Relaxed structures: Cd2Sn2AsSb3

A uniaxial stress strained Cd2Sn2AsSb3 along [100]. Positive strain is tensile. Indices refer to the conventional cell of the ordered crystal (C2). On the tetragonal axes of the simpler crystal in which As and Sb aren't told apart, [100] is of the type <101>. The atoms and the rest of the lattice relaxed, so that the only stress is the imposed one.

Cd2Sn2AsSb3 (C2), relaxed in GAM (VASP):
{"group": "C2", "cell": {"a": 14.625, "b": 6.68, "c": 6.656, "beta": 116.51}, "sites": [["As", "2b", 0, 0.7546, 0.5], ["Cd", "4c", 0.1205, 0, 0.8587], ["Sb", "2a", 0, 0.2682, 0], ["Sb", "4c", 0.2497, 0.2638, 0.7484], ["Sn", "4c", 0.1212, 0.5227, 0.3815]]}

Cd2Sn2AsSb3 (C2), relaxed in B3LYP+SOC (our DFT code):
{"group": "C2", "cell": {"a": 14.498, "b": 6.578, "c": 6.556, "beta": 116.38}, "sites": [["As", "2b", 0, 0.7568, 0.5], ["Cd", "4c", 0.1198, 0, 0.8572], ["Sb", "2a", 0, 0.2657, 0], ["Sb", "4c", 0.2498, 0.2642, 0.7515], ["Sn", "4c", 0.1216, 0.5226, 0.3813]]}

Cd2Sn2AsSb3 (C2), -1.5% uniaxial strain along [100], relaxed in r2SCAN (our DFT code):
{"group": "C2", "cell": {"a": 13.997, "b": 6.527, "c": 6.458, "beta": 116.35}, "sites": [["As", "2b", 0, 0.7573, 0.5], ["Cd", "4c", 0.1186, 0.998, 0.8554], ["Sb", "2a", 0, 0.2665, 0], ["Sb", "4c", 0.2493, 0.2654, 0.7536], ["Sn", "4c", 0.122, 0.5227, 0.3816]]}

Cd2Sn2AsSb3 (C2), -1.5% uniaxial strain along [100], relaxed in PBEsol (our DFT code):
{"group": "C2", "cell": {"a": 13.92, "b": 6.477, "c": 6.41, "beta": 116.25}, "sites": [["As", "2b", 0, 0.76, 0.5], ["Cd", "4c", 0.1185, 0.9977, 0.8549], ["Sb", "2a", 0, 0.2636, 0], ["Sb", "4c", 0.2492, 0.2658, 0.7567], ["Sn", "4c", 0.1222, 0.5227, 0.3813]]}

Cd2Sn2AsSb3 (C2), -1.5% uniaxial strain along [100], relaxed in GAM (VASP):
{"group": "C2", "cell": {"a": 14.41, "b": 6.722, "c": 6.666, "beta": 116.41}, "sites": [["As", "2b", 0, 0.7546, 0.5], ["Cd", "4c", 0.1203, 0.999, 0.8585], ["Sb", "2a", 0, 0.2695, 0], ["Sb", "4c", 0.2494, 0.2646, 0.7482], ["Sn", "4c", 0.1213, 0.5223, 0.3813]]}

Cd2Sn2AsSb3 (C2), -1.5% uniaxial strain along [100], relaxed in HSE06 (VASP):
{"group": "C2", "cell": {"a": 13.989, "b": 6.501, "c": 6.441, "beta": 116.38}, "sites": [["As", "2b", 0, 0.7558, 0.5], ["Cd", "4c", 0.1193, 0.9987, 0.8568], ["Sb", "2a", 0, 0.2679, 0], ["Sb", "4c", 0.2494, 0.2647, 0.7515], ["Sn", "4c", 0.1218, 0.5227, 0.3817]]}

Cd2Sn2AsSb3 (C2), -1.5% uniaxial strain along [100], relaxed in B3LYP+SOC (our DFT code):
{"group": "C2", "cell": {"a": 14.282, "b": 6.625, "c": 6.561, "beta": 116.28}, "sites": [["As", "2b", 0, 0.7565, 0.5], ["Cd", "4c", 0.1196, 0.999, 0.8572], ["Sb", "2a", 0, 0.2676, 0], ["Sb", "4c", 0.2495, 0.2648, 0.7513], ["Sn", "4c", 0.1218, 0.5222, 0.3813]]}

Cd2Sn2AsSb3 (C2), +1.5% uniaxial strain along [100], relaxed in r2SCAN (our DFT code):
{"group": "C2", "cell": {"a": 14.41, "b": 6.435, "c": 6.438, "beta": 116.47}, "sites": [["As", "2b", 0, 0.2423, 0.5], ["Cd", "4c", 0.1191, 0.9996, 0.3818], ["Sb", "2a", 0, 0.7359, 0], ["Sb", "4c", 0.25, 0.7373, 0.7462], ["Sn", "4c", 0.1217, 0.4761, 0.8607]]}

Cd2Sn2AsSb3 (C2), +1.5% uniaxial strain along [100], relaxed in PBEsol (our DFT code):
{"group": "C2", "cell": {"a": 14.336, "b": 6.381, "c": 6.39, "beta": 116.43}, "sites": [["As", "2b", 0, 0.2395, 0.5], ["Cd", "4c", 0.119, 0.9995, 0.3821], ["Sb", "2a", 0, 0.7391, 0], ["Sb", "4c", 0.25, 0.737, 0.7432], ["Sn", "4c", 0.1218, 0.4761, 0.8613]]}

Cd2Sn2AsSb3 (C2), +1.5% uniaxial strain along [100], relaxed in GAM (VASP):
{"group": "C2", "cell": {"a": 14.837, "b": 6.637, "c": 6.648, "beta": 116.57}, "sites": [["As", "2b", 0, 0.2453, 0.5], ["Cd", "4c", 0.1206, 0.9989, 0.3822], ["Sb", "2a", 0, 0.7329, 0], ["Sb", "4c", 0.25, 0.7372, 0.7514], ["Sn", "4c", 0.1212, 0.4767, 0.8605]]}

Cd2Sn2AsSb3 (C2), +1.5% uniaxial strain along [100], relaxed in HSE06 (VASP):
{"group": "C2", "cell": {"a": 14.408, "b": 6.42, "c": 6.426, "beta": 116.45}, "sites": [["As", "2b", 0, 0.2436, 0.5], ["Cd", "4c", 0.1197, 0.9999, 0.3815], ["Sb", "2a", 0, 0.7338, 0], ["Sb", "4c", 0.2499, 0.7371, 0.748], ["Sn", "4c", 0.1216, 0.4763, 0.8607]]}

Cd2Sn2AsSb3 (C2), +1.5% uniaxial strain along [100], relaxed in B3LYP+SOC (our DFT code):
{"group": "C2", "cell": {"a": 14.702, "b": 6.542, "c": 6.547, "beta": 116.37}, "sites": [["As", "2b", 0, 0.2427, 0.5], ["Cd", "4c", 0.1199, 0.9993, 0.3813], ["Sb", "2a", 0, 0.7344, 0], ["Sb", "4c", 0.2499, 0.7374, 0.7481], ["Sn", "4c", 0.1216, 0.4768, 0.861]]}

Cd2Sn2AsSb3 (C2), +3% uniaxial strain along [100], relaxed in r2SCAN (our DFT code):
{"group": "C2", "cell": {"a": 14.505, "b": 6.388, "c": 6.433, "beta": 115.67}, "sites": [["As", "2b", 0, 0.242, 0.5], ["Cd", "4c", 0.1193, 0.9985, 0.3815], ["Sb", "2a", 0, 0.7369, 0], ["Sb", "4c", 0.2498, 0.2386, 0.2534], ["Sn", "4c", 0.1216, 0.4754, 0.86]]}

Cd2Sn2AsSb3 (C2), +3% uniaxial strain along [100], relaxed in PBEsol (our DFT code):
{"group": "C2", "cell": {"a": 14.431, "b": 6.334, "c": 6.384, "beta": 115.63}, "sites": [["As", "2b", 0, 0.2392, 0.5], ["Cd", "4c", 0.1192, 0.9984, 0.3817], ["Sb", "2a", 0, 0.7401, 0], ["Sb", "4c", 0.2498, 0.2384, 0.2564], ["Sn", "4c", 0.1217, 0.4755, 0.8604]]}

Cd2Sn2AsSb3 (C2), +3% uniaxial strain along [100], relaxed in GAM (VASP):
{"group": "C2", "cell": {"a": 14.936, "b": 6.593, "c": 6.644, "beta": 115.78}, "sites": [["As", "2b", 0, 0.2448, 0.5], ["Cd", "4c", 0.1207, 0.9981, 0.3817], ["Sb", "2a", 0, 0.7339, 0], ["Sb", "4c", 0.2498, 0.2383, 0.2483], ["Sn", "4c", 0.1211, 0.4762, 0.8599]]}

Cd2Sn2AsSb3 (C2), +3% uniaxial strain along [100], relaxed in HSE06 (VASP):
{"group": "C2", "cell": {"a": 14.48, "b": 6.381, "c": 6.432, "beta": 115.64}, "sites": [["As", "2b", 0, 0.2434, 0.5], ["Cd", "4c", 0.1198, 0.9984, 0.3815], ["Sb", "2a", 0, 0.7354, 0], ["Sb", "4c", 0.2497, 0.2386, 0.2513], ["Sn", "4c", 0.1214, 0.4755, 0.8598]]}

Cd2Sn2AsSb3 (C2), +3% uniaxial strain along [100], relaxed in B3LYP+SOC (our DFT code):
{"group": "C2", "cell": {"a": 14.773, "b": 6.508, "c": 6.542, "beta": 115.49}, "sites": [["As", "2b", 0, 0.2431, 0.5], ["Cd", "4c", 0.12, 0.9979, 0.3817], ["Sb", "2a", 0, 0.7363, 0], ["Sb", "4c", 0.2498, 0.2384, 0.2514], ["Sn", "4c", 0.1215, 0.476, 0.8607]]}

Cd2Sn2AsSb3 (C2), +3% uniaxial strain along [100], other dimensions held, relaxed in r2SCAN (our DFT code):
{"group": "C2", "cell": {"a": 14.471, "b": 6.481, "c": 6.487, "beta": 115.81}, "sites": [["As", "2b", 0, 0.2431, 0.5], ["Cd", "4c", 0.1194, 0.9982, 0.3814], ["Sb", "2a", 0, 0.7361, 0], ["Sb", "4c", 0.2498, 0.2389, 0.2526], ["Sn", "4c", 0.1215, 0.4753, 0.8599]]}

Cd2Sn2AsSb3 (C2), +3% uniaxial strain along [100], other dimensions held, relaxed in PBEsol (our DFT code):
{"group": "C2", "cell": {"a": 14.398, "b": 6.431, "c": 6.436, "beta": 115.76}, "sites": [["As", "2b", 0, 0.2402, 0.5], ["Cd", "4c", 0.1193, 0.9981, 0.3816], ["Sb", "2a", 0, 0.7392, 0], ["Sb", "4c", 0.2498, 0.2388, 0.2557], ["Sn", "4c", 0.1217, 0.4754, 0.8604]]}

Cd2Sn2AsSb3 (C2), +3% uniaxial strain along [100], other dimensions held, relaxed in GAM (VASP):
{"group": "C2", "cell": {"a": 14.901, "b": 6.681, "c": 6.692, "beta": 115.89}, "sites": [["As", "2b", 0, 0.2462, 0.5], ["Cd", "4c", 0.1208, 0.9979, 0.3818], ["Sb", "2a", 0, 0.7329, 0], ["Sb", "4c", 0.2498, 0.2384, 0.2476], ["Sn", "4c", 0.1211, 0.4761, 0.86]]}

Cd2Sn2AsSb3 (C2), +3% uniaxial strain along [100], other dimensions held, relaxed in HSE06 (VASP):
{"group": "C2", "cell": {"a": 14.464, "b": 6.459, "c": 6.46, "beta": 115.71}, "sites": [["As", "2b", 0, 0.2441, 0.5], ["Cd", "4c", 0.1197, 0.9986, 0.3811], ["Sb", "2a", 0, 0.7343, 0], ["Sb", "4c", 0.2498, 0.2386, 0.251], ["Sn", "4c", 0.1215, 0.4756, 0.8599]]}

Cd2Sn2AsSb3 (C2), +3% uniaxial strain along [100], other dimensions held, relaxed in B3LYP+SOC (our DFT code):
{"group": "C2", "cell": {"a": 14.76, "b": 6.578, "c": 6.595, "beta": 115.69}, "sites": [["As", "2b", 0, 0.2437, 0.5], ["Cd", "4c", 0.1201, 0.998, 0.3817], ["Sb", "2a", 0, 0.7354, 0], ["Sb", "4c", 0.2498, 0.2384, 0.2507], ["Sn", "4c", 0.1214, 0.476, 0.8607]]}
